Tetragonal Ta3NbW2Zn2 from first principles

This crystal was built from Nb2MoZn (P4/mmm) by replacing Mo by W, then replacing 75% of the Nb by Ta in an ordered pattern.

The geometry is from r2SCAN (500 eV cutoff) under symmetry constraints. Values from the hybrid HSE06, PBEsol and the machine-learned potential PET-OMat-S follow a separate relaxation.

Computing times, on virtual CPUs of a shared AMD EPYC server
Method | k-points | One run
r2SCAN | 9×9×9 | 1.9 min on 1 CPU
PBEsol | 9×9×9 | 75 s on 1 CPU
HSE06 | 7×7×7 | 2.8 min on 6 CPUs
PET-OMat-S | n/a | under 1 s on 1 CPU
PBEsol+DMFT (w2dynamics) | 8×8×8 | not given
One run is the wall time to compute the 8-atom cell from scratch, at fixed geometry with those k-points, plus any analysis of its bands, orbitals and charges, which differs between methods. DMFT's k-points and times are for primitive cells, which can have fewer atoms, and one run covers its bands and all the iterations of its loop.

HSE06 tends to make a metal's bands too wide and its moments too large, so a GGA is often nearer to measurement. The density of states is a broadened average over interpolated bands, and can be 20% or more from the value at the Fermi level itself.

The crystal is tetragonal (I4mm). Its primitive cell in fractional coordinates:
a, b, c = 4.638, 4.638, 6.927 Å; α, β, γ = 109.56°, 109.56°, 90°
Zn 0.2497 0.7497 0.4994
Zn 0.7497 0.2497 0.4994
Ta 0.1254 0.1254 0.2507
Ta 0.6238 0.6238 0.2475
Ta 0.3755 0.3755 0.751
Nb 0.8755 0.8755 0.7509
W 0.0003 0.5003 0.0005
W 0.5003 0.0003 0.0005

At 0 K, r2SCAN finds no imaginary vibration at the zone centre.

Property | Method and value
Formation energy (eV/atom) | r2SCAN gives −0.041, HSE06 gives −0.040, PBEsol gives −0.025, PET-OMat-S gives −0.013
Volume per atom (Å³) | r2SCAN gives 16.40, HSE06 gives 16.47, PBEsol gives 16.10, PET-OMat-S gives 16.74
Bulk modulus (GPa) | HSE06 gives 201, PBEsol gives 208, PET-OMat-S gives 186
Density of states within 0.4 eV of E_F (states/eV per atom) | r2SCAN gives 0.46, HSE06 gives 0.34, PBEsol gives 0.50
Shear modulus (GPa) | HSE06 gives 101, PBEsol gives 96, PET-OMat-S gives 84
Debye temperature from elasticity (K) | HSE06 gives 347, PBEsol gives 337, PET-OMat-S gives 317

It has no band gap in r2SCAN. It has none in HSE06 either. Dynamical mean-field theory (PBEsol+DMFT in w2dynamics; U = 3 eV and J = 0.48 eV on Nb d) describes the paramagnet at 600 K. Such results depend on U and J. The paramagnet is a Fermi liquid. It has a mass enhancement of 1.0 and no large unscreened d moment.